Ba2SrSnTe4 (Amm2)

Ba2SrSnTe4 was modelled from Ba3SnS4 (Pmm2) by replacing S by Te, then replacing 33.3% of the Ba by Sr in an ordered pattern.

HSE06: hybrid DFT (VASP), gave the structure
r2SCAN: meta-GGA DFT (VASP), relaxed for itself
PET-OMAD-S: machine-learned potential, relaxed for itself

Computing times, on virtual CPUs of a shared Intel Xeon server
Method | k-points | One run
HSE06 (VASP) | 2×2×1 | 4.9 min on 6 CPUs
r2SCAN (VASP) | 4×4×2 | 3.1 min on 12 CPUs
TASK (VASP) | 4×4×2 | 33 min on 4 CPUs
PBEsol0 (VASP) | 2×2×1 | 3.3 min on 6 CPUs
PET-OMAD-S | n/a | under 1 s on 1 CPU
One run is the wall time to compute the 16-atom cell from scratch, at fixed geometry with those k-points, plus any analysis of its bands, orbitals and charges, which differs between methods. Semilocal runs correct the energies, forces and stresses of HSE06 (VASP) for a coarse k-mesh, and a single run's time leaves them out.

Spin-orbit coupling is left out of the properties listed below, though the crystal holds Te. The HSE06 k-mesh is coarse, which can put its gap about 0.1 eV off.

The crystal is orthorhombic, Amm2 (No. 38), with a = 13.630 Å, b = 9.583 Å, c = 9.822 Å. Its sites are Te 2a (0, 0, 0.010), 2a (0, 0, 0.510), 2b (1/2, 0, 0.047), 2b (1/2, 0, 0.554), 8f (0.2594, 0.250, 0.260); Sn 4e (1/2, 0.250, 0.245); Ba 4d (0, 0.250, 0.260), 4c (0.2546, 0, 0.511); Sr 4c (0.2554, 0, 0.012).

At 0 K, PET-OMAD-S finds no imaginary vibration in a supercell of 64 atoms. Its HSE06 energy of mixing from Ba3SnTe4 and Sr3SnTe4 in the Pmm2 structure is +11 meV/atom.

Band gap (eV): HSE06 gives 1.46, r2SCAN gives 1.23
Formation energy (eV/atom): HSE06 gives −1.539, r2SCAN gives −1.593, PET-OMAD-S gives −1.342
Volume per atom (Å³): HSE06 gives 40.09, r2SCAN gives 40.47, PET-OMAD-S gives 38.40
Bulk modulus (GPa): PET-OMAD-S gives 30
Harmonic-mean electron mass (m_e): r2SCAN gives 0.613

In HSE06 the gap is nearly direct in this ordered cell; the conduction edge is mainly Sn p. The hybrid PBEsol0 in the program VASP disagrees on the band gap, giving 2.13 eV.